Computed properties of Pb3SnTi2O9 (P-3m1)

Pb3SnTi2O9 was derived from Pb3HfTi2O9 (P-3m1; itself made from PbTiO3 by substitution) by replacing Hf by Sn.

Structure relaxed by PBE in the program VASP. Also run on that structure: the hybrid HSE06 (VASP). Relaxed separately: the machine-learned potential SevenNet-l3i5.

Computing times, on virtual CPUs of a shared server
Method | k-points | One run
PBE (VASP) | 5×5×4 | 4.3 min on 1 CPU
mBJ (VASP) | 5×5×4 | 13 min on 1 CPU
HSE06 (VASP) | 3×3×2 | 5 min on 4 CPUs
SevenNet-l3i5 | n/a | 1 s on 1 CPU
One run is the wall time to compute the 15-atom cell from scratch, at fixed geometry with those k-points, plus any analysis of its bands, orbitals and charges, which differs between methods.

A machine-learned potential finds that this structure, once disturbed, distorts and gains at least 29 meV per atom. The HSE06 k-mesh misses a band edge, which was reached by a step of 0.33 eV along the PBE bands. Spin-orbit coupling is left out of the properties listed below, though the crystal holds Pb.

data_Pb3SnTi2O9
_symmetry_space_group_name_H-M 'P-3m1'
_symmetry_Int_Tables_number 164
_cell_length_a 5.682
_cell_length_b 5.682
_cell_length_c 7.028
_cell_angle_alpha 90
_cell_angle_beta 90
_cell_angle_gamma 120
loop_
_atom_site_label
_atom_site_fract_x
_atom_site_fract_y
_atom_site_fract_z
O1 0.3374 0.1687 0.1765
O2 0 0.5 0.5
Ti1 0.6667 0.3333 0.3242
Sn1 0 0 0
Pb1 0.3333 0.6667 0.2064
Pb2 0 0 0.5

Property | Method and value
Band gap (eV) | PBE gives 2.29, HSE06 gives 3.55
Formation energy (eV/atom) | PBE gives −1.990, SevenNet-l3i5 gives −1.981
Volume per atom (Å³) | PBE gives 13.10, SevenNet-l3i5 gives 13.17
Bulk modulus (GPa) | SevenNet-l3i5 gives 121
Harmonic-mean electron mass (m_e) | PBE gives 0.886

In PBE the gap is indirect; the valence edge is mainly O p and Pb s; the conduction edge is mainly Ti d.

At 0 K, SevenNet-l3i5 finds it unstable, with imaginary vibration at the zone centre (down to 87i cm⁻¹).